Relaxed structures: TaNb2C3

One point defect at a time was put into TaNb2C3: C vacancy (next to 3 Nb and 3 Ta); Ta-on-Nb antisite; Nb-on-Ta antisite. The perfect cell has 24 atoms. Its lattice was held, and the atoms relaxed.

A neutral C vacancy (next to 3 Nb and 3 Ta) in TaNb2C3 (P-3m1), 24-atom cell, relaxed in PBE (GPAW):
{"group": "P3m1", "cell": {"a": 6.329, "c": 7.759}, "sites": [["C", "1b", "1/3", "2/3", 0.3392], ["C", "1c", "2/3", "1/3", 0.9951], ["C", "3d", 0.0002, 0.5001, 0.6651], ["C", "3d", 0.1662, 0.3324, 0.9995], ["C", "3d", 0.3323, 0.1661, 0.3352], ["Nb", "1a", 0, 0, 0.1634], ["Nb", "1b", "1/3", "2/3", 0.833], ["Nb", "3d", 0.0003, 0.5001, 0.1661], ["Nb", "3d", 0.3407, 0.1703, 0.8367], ["Ta", "1c", "2/3", "1/3", 0.5026], ["Ta", "3d", 0.1694, 0.3389, 0.498]]}

A neutral Ta-on-Nb antisite in TaNb2C3 (P-3m1), 24-atom cell, relaxed in PBE (GPAW):
{"group": "P3m1", "cell": {"a": 6.329, "c": 7.759}, "sites": [["C", "1a", 0, 0, 0.6651], ["C", "1b", "1/3", "2/3", 0.3349], ["C", "1c", "2/3", "1/3", 0.0001], ["C", "3d", 0.1658, 0.3315, 0.0005], ["C", "3d", 0.3317, 0.1658, 0.3345], ["C", "3d", 0.5, 0.0001, 0.665], ["Nb", "1b", "1/3", "2/3", 0.8361], ["Nb", "3d", 0.3347, 0.1674, 0.8341], ["Nb", "3d", 0.5, 0, 0.165], ["Ta", "1a", 0, 0, 0.1655], ["Ta", "1c", "2/3", "1/3", 0.4987], ["Ta", "3d", 0.1672, 0.3344, 0.5009]]}

A neutral Nb-on-Ta antisite in TaNb2C3 (P-3m1), 24-atom cell, relaxed in PBE (GPAW):
{"group": "P-3m1", "cell": {"a": 6.329, "c": 7.759}, "sites": [["C", "1a", 0, 0, 0], ["C", "2d", "1/3", "2/3", 0.6652], ["C", "3e", 0, 0.5, 0], ["C", "6i", 0.1675, 0.3351, 0.3345], ["Nb", "1b", 0, 0, 0.5], ["Nb", "2d", "1/3", "2/3", 0.1639], ["Nb", "6i", 0.1658, 0.3316, 0.8339], ["Ta", "3f", 0, 0.5, 0.5]]}
